Trigonal Hf2NSe from first principles

Hf2NSe was built from Hf2CSe (R3m) by replacing C by N.

Structure relaxed by PBEsol in our DFT code. Relaxed separately: the hybrid HSE06 (our DFT code).

Computing times, on virtual CPUs of a shared AMD EPYC server
Method | k-points | One run
PBEsol (our DFT code) | 12×12×12 | 48 s on 1 CPU
r2SCAN (our DFT code) | 12×12×12 | 1.7 min on 1 CPU
TM (VASP) | 12×12×12 | not given
HSE06 (our DFT code) | 10×10×10 | 45 s on 8 CPUs
One run is the wall time to compute the 4-atom cell from scratch, at fixed geometry with those k-points, plus any analysis of its bands, orbitals and charges, which differs between methods.

The plasma energy is the unscreened one, from the bands' slopes on the Fermi surface, which was sampled on a fine grid of its own, and not on the k-mesh. It is not the plasmon's energy, which is shifted by transitions between bands. Among metals that have been measured, Drude fits to optical data mostly come within 10% of such values for simple and noble metals. They are up to about 40% lower for transition metals and their compounds, and lower still for strongly correlated ones. The mean over directions is a root mean square. Spin-orbit coupling can matter with Hf: in tests on metals with 5d elements, it lowered the plasma energy by 5% typically and 17% at most. The resistivity is only the part that phonons cause in a perfect, ordered crystal, by the Boltzmann equation with harmonic phonons and no thermal expansion. In tests, half of 74 compounds measured 1.1 to 2 times r2SCAN's value, or 1.2 to 2.1 times PBEsol's, in part from their defects. A quarter measured more, carbides often several times as much, and a few about a third less than was computed. Spin-orbit coupling is left out, and can matter with Hf: in tests with Ta, W, Re, Ir and Pt, leaving it out put the resistivity 4 to 36% low. With a mean free path under about 3 nm a real metal's resistivity begins to saturate. That is left out, and may be why PBEsol puts titanium's and vanadium's about 25% high. The mean over directions is the inverse of the mean conductivity, and is near a polycrystal's value. HSE06 tends to make a metal's bands too wide and its moments too large, so a GGA is often nearer to measurement.

Property | PBEsol | HSE06
Formation energy (eV/atom) | −1.432 | −1.370
Volume per atom (Å³) | 14.98 | 15.26
Resistivity from phonons at 300 K (mean over directions), in μΩ cm | 53.0 | n/a
Drude plasma energy (mean over directions), in eV | 5.29 | n/a

It has no band gap in PBEsol, and the states at the Fermi level are mainly Hf d. It has none in HSE06 either.

At 0 K, PBEsol finds no imaginary vibration in a supercell of 500 atoms.

The crystal is trigonal (R3m). Its primitive cell in JSON:
{"lattice_angstrom": [[3.3253, 0.0, 0.0], [-1.6626, -2.8798, 0.0], [0.0, 1.9198, -6.259]], "species": ["N", "Se", "Hf", "Hf"], "fractional": [[0.601, 0.2019, 0.8029], [0.7691, 0.5381, 0.3072], [0.9988, 0.9976, 0.9963], [0.2054, 0.4108, 0.6162]]}